Trigonal Co3Al2 from first principles

Co3Al2 was modelled from Co3Ge2 (R-3m) by replacing Ge by Al.

Method
We optimised the atoms and lattice with plane-wave PBEsol in VASP, keeping the symmetry. We then ran r2SCAN (GPAW) on the result. For comparison we relaxed it with the machine-learned potential MACE-MPA-0.

Computing times, on virtual CPUs of a shared Intel Xeon server
Method | k-points | One run
PBEsol (VASP) | 8×8×8 | not given
r2SCAN (GPAW) | 8×8×8 | 12 min on 8 CPUs
v2-sregTM (VASP) | 8×8×8 | not given
MACE-MPA-0 | n/a | under 1 s on 1 CPU
PBEsol+DMFT (w2dynamics) | 8×8×8 | not given
One run is the wall time to compute the 10-atom cell from scratch, at fixed geometry with those k-points, plus any analysis of its bands, orbitals and charges, which differs between methods. DMFT's k-points and times are for primitive cells, which can have fewer atoms, and one run covers its bands and all the iterations of its loop.

The density of states is a broadened average over interpolated bands, and can be 20% or more from the value at the Fermi level itself. Bulk Co3Al2 was computed with parallel spins. At its relaxed geometry under PBEsol, one antiparallel start ends about 50 meV per magnetic atom higher, and no other order was tried.

Structure
The crystal is trigonal (R-3m). Its primitive cell in POSCAR format:
Co3Al2
1.0
-2.452 4.2469 0
2.452 4.2469 0
2.452 -1.4156 -5.9244
Co Al
6 4
Direct
0.7708 0.6146 0.6619
0.2292 0.3854 0.3381
0.2766 0.6146 0.6619
0.7234 0.3854 0.3381
0.2766 0.1088 0.6619
0.7234 0.8912 0.3381
0.8013 0.0994 0.7019
0.1987 0.9006 0.2981
0.3295 0.3353 0.9942
0.6705 0.6647 0.0058

Stability
At 0 K, MACE-MPA-0 finds no imaginary vibration in a supercell of 80 atoms.

Properties
Formation energy (eV/atom): PBEsol gives −0.272, MACE-MPA-0 gives −0.242
Spin moment per atom (μB): PBEsol gives 0.51, r2SCAN gives 0.69
Volume per atom (Å³): PBEsol gives 12.34, MACE-MPA-0 gives 12.71
Bulk modulus (GPa): MACE-MPA-0 gives 130
Density of states at E_F (states/eV per atom): PBEsol gives 1.10, r2SCAN gives 0.59

It has no band gap in PBEsol, and the states at the Fermi level are mainly Co d. Dynamical mean-field theory (PBEsol+DMFT in w2dynamics; U = 7.3 eV and J = 0.88 eV on Co d) describes the paramagnet at 600 K. Such results depend on U and J. The paramagnet is a Fermi liquid. It has a mass enhancement of 1.8 and no large unscreened d moment.